Relaxed structures: Hf7C3

In Hf7C3, one Hf atom in 28 (site 4 of 4) was replaced by Y, Zr or Ta. All runs used one cell of 40 atoms, in which the atoms and the lattice relaxed.

Hf7C3 (R-3m), relaxed in r2SCAN:
{"group": "R-3m", "cell": {"a": 3.253, "c": 55.034}, "sites": [["C", "3a", 0, 0, 0], ["C", "6c", 0, 0, 0.1416], ["Hf", "3b", 0, 0, 0.5], ["Hf", "6c", 0, 0, 0.2141], ["Hf", "6c", 0, 0, 0.3098], ["Hf", "6c", 0, 0, 0.4045]]}

Hf7C3 (R-3m), relaxed in PBEsol:
{"group": "R-3m", "cell": {"a": 3.225, "c": 54.552}, "sites": [["C", "3a", 0, 0, 0], ["C", "6c", 0, 0, 0.1415], ["Hf", "3b", 0, 0, 0.5], ["Hf", "6c", 0, 0, 0.2142], ["Hf", "6c", 0, 0, 0.3098], ["Hf", "6c", 0, 0, 0.4045]]}

Y substituting for Hf (site 4 of 4) in Hf7C3 (R-3m), 1 in 28, relaxed in r2SCAN:
{"group": "R3m", "cell": {"a": 6.526, "c": 55.273}, "sites": [["C", "3a", 0, 0, 0.0003], ["C", "3a", 0, 0, 0.1415], ["C", "3a", 0, 0, 0.858], ["C", "9b", 0.0003, 0.5001, 0.858], ["C", "9b", 0.1667, 0.3334, 0.4749], ["C", "9b", 0.1705, 0.341, 0.3345], ["Hf", "3a", 0, 0, 0.2135], ["Hf", "3a", 0, 0, 0.4046], ["Hf", "3a", 0, 0, 0.4998], ["Hf", "3a", 0, 0, 0.5957], ["Hf", "3a", 0, 0, 0.6915], ["Hf", "3a", 0, 0, 0.786], ["Hf", "9b", 0.0047, 0.5023, 0.311], ["Hf", "9b", 0.0102, 0.5051, 0.5941], ["Hf", "9b", 0.1667, 0.3334, 0.8331], ["Hf", "9b", 0.1667, 0.3334, 0.1192], ["Hf", "9b", 0.1669, 0.3339, 0.5471], ["Hf", "9b", 0.1674, 0.3348, 0.7383], ["Hf", "9b", 0.1676, 0.3352, 0.0237], ["Y", "3a", 0, 0, 0.3076]]}

Y substituting for Hf (site 4 of 4) in Hf7C3 (R-3m), 1 in 28, relaxed in PBEsol:
{"group": "R3m", "cell": {"a": 6.469, "c": 54.779}, "sites": [["C", "3a", 0, 0, 0.0003], ["C", "3a", 0, 0, 0.1414], ["C", "3a", 0, 0, 0.8581], ["C", "9b", 0, 0.5, 0.1414], ["C", "9b", 0.0003, 0.5002, 0.8581], ["C", "9b", 0.1703, 0.3405, 0.3345], ["Hf", "3a", 0, 0, 0.2137], ["Hf", "3a", 0, 0, 0.4046], ["Hf", "3a", 0, 0, 0.4998], ["Hf", "3a", 0, 0, 0.5957], ["Hf", "3a", 0, 0, 0.6916], ["Hf", "3a", 0, 0, 0.7859], ["Hf", "9b", 0.0042, 0.5021, 0.3108], ["Hf", "9b", 0.0108, 0.5054, 0.5943], ["Hf", "9b", 0.1667, 0.3334, 0.8331], ["Hf", "9b", 0.1667, 0.3334, 0.1191], ["Hf", "9b", 0.1669, 0.3338, 0.5472], ["Hf", "9b", 0.1674, 0.3348, 0.7382], ["Hf", "9b", 0.1674, 0.3348, 0.0238], ["Y", "3a", 0, 0, 0.3076]]}

Zr substituting for Hf (site 4 of 4) in Hf7C3 (R-3m), 1 in 28, relaxed in r2SCAN:
{"group": "R3m", "cell": {"a": 6.51, "c": 55.06}, "sites": [["C", "3a", 0, 0, 0.1417], ["C", "3a", 0, 0, 0.8584], ["C", "3a", 0, 0, 0], ["C", "9b", 0, 0.5, 0.8584], ["C", "9b", 0.0001, 0.5, 0.1417], ["C", "9b", 0.0015, 0.5008, 0.9998], ["Hf", "3a", 0, 0, 0.2141], ["Hf", "3a", 0, 0, 0.3096], ["Hf", "3a", 0, 0, 0.4044], ["Hf", "3a", 0, 0, 0.5], ["Hf", "3a", 0, 0, 0.5955], ["Hf", "3a", 0, 0, 0.786], ["Hf", "9b", 0, 0.5, 0.2141], ["Hf", "9b", 0.0001, 0.5001, 0.5954], ["Hf", "9b", 0.0001, 0.5001, 0.7859], ["Hf", "9b", 0.0003, 0.5002, 0.3098], ["Hf", "9b", 0.1667, 0.3334, 0.8334], ["Hf", "9b", 0.1669, 0.3338, 0.0233], ["Hf", "9b", 0.1675, 0.3351, 0.7381], ["Zr", "3a", 0, 0, 0.6906]]}

Zr substituting for Hf (site 4 of 4) in Hf7C3 (R-3m), 1 in 28, relaxed in PBEsol:
{"group": "R3m", "cell": {"a": 6.454, "c": 54.577}, "sites": [["C", "3a", 0, 0, 0], ["C", "3a", 0, 0, 0.1416], ["C", "3a", 0, 0, 0.8585], ["C", "9b", 0, 0.5, 0.8585], ["C", "9b", 0, 0.5, 0.1416], ["C", "9b", 0.0013, 0.5006, 0.9998], ["Hf", "3a", 0, 0, 0.2142], ["Hf", "3a", 0, 0, 0.3095], ["Hf", "3a", 0, 0, 0.4044], ["Hf", "3a", 0, 0, 0.5], ["Hf", "3a", 0, 0, 0.5955], ["Hf", "3a", 0, 0, 0.7859], ["Hf", "9b", 0, 0.5, 0.2142], ["Hf", "9b", 0.0001, 0.5, 0.7858], ["Hf", "9b", 0.0001, 0.5001, 0.5955], ["Hf", "9b", 0.0002, 0.5001, 0.3097], ["Hf", "9b", 0.1667, 0.3334, 0.8334], ["Hf", "9b", 0.1669, 0.3338, 0.0234], ["Hf", "9b", 0.1674, 0.3349, 0.738], ["Zr", "3a", 0, 0, 0.6906]]}

Ta substituting for Hf (site 4 of 4) in Hf7C3 (R-3m), 1 in 28, relaxed in r2SCAN:
{"group": "R3m", "cell": {"a": 6.492, "c": 54.908}, "sites": [["C", "3a", 0, 0, 0.1417], ["C", "3a", 0, 0, 0.8586], ["C", "3a", 0, 0, 0.9998], ["C", "9b", 0.0059, 0.5029, 0.9993], ["C", "9b", 0.1667, 0.3334, 0.1919], ["C", "9b", 0.1667, 0.3334, 0.475], ["Hf", "3a", 0, 0, 0.2145], ["Hf", "3a", 0, 0, 0.4043], ["Hf", "3a", 0, 0, 0.5001], ["Hf", "3a", 0, 0, 0.5953], ["Hf", "3a", 0, 0, 0.6895], ["Hf", "3a", 0, 0, 0.7859], ["Hf", "9b", 0.0001, 0.5001, 0.2143], ["Hf", "9b", 0.0006, 0.5003, 0.4042], ["Hf", "9b", 0.0011, 0.5006, 0.6901], ["Hf", "9b", 0.1667, 0.3334, 0.8335], ["Hf", "9b", 0.1667, 0.3334, 0.1192], ["Hf", "9b", 0.1672, 0.3344, 0.6427], ["Hf", "9b", 0.1703, 0.3406, 0.9297], ["Ta", "3a", 0, 0, 0.3109]]}

Ta substituting for Hf (site 4 of 4) in Hf7C3 (R-3m), 1 in 28, relaxed in PBEsol:
{"group": "R3m", "cell": {"a": 6.437, "c": 54.44}, "sites": [["C", "3a", 0, 0, 0.0002], ["C", "3a", 0, 0, 0.1413], ["C", "3a", 0, 0, 0.8584], ["C", "9b", 0.0001, 0.5, 0.1413], ["C", "9b", 0.0001, 0.5001, 0.8584], ["C", "9b", 0.1694, 0.3388, 0.334], ["Hf", "3a", 0, 0, 0.2143], ["Hf", "3a", 0, 0, 0.3105], ["Hf", "3a", 0, 0, 0.4047], ["Hf", "3a", 0, 0, 0.4999], ["Hf", "3a", 0, 0, 0.5956], ["Hf", "3a", 0, 0, 0.7854], ["Hf", "9b", 0.0001, 0.5, 0.4999], ["Hf", "9b", 0.0001, 0.5, 0.2142], ["Hf", "9b", 0.0011, 0.5005, 0.6907], ["Hf", "9b", 0.0074, 0.5037, 0.4037], ["Hf", "9b", 0.1667, 0.3334, 0.1189], ["Hf", "9b", 0.167, 0.334, 0.9291], ["Hf", "9b", 0.1672, 0.3343, 0.6432], ["Ta", "3a", 0, 0, 0.6891]]}
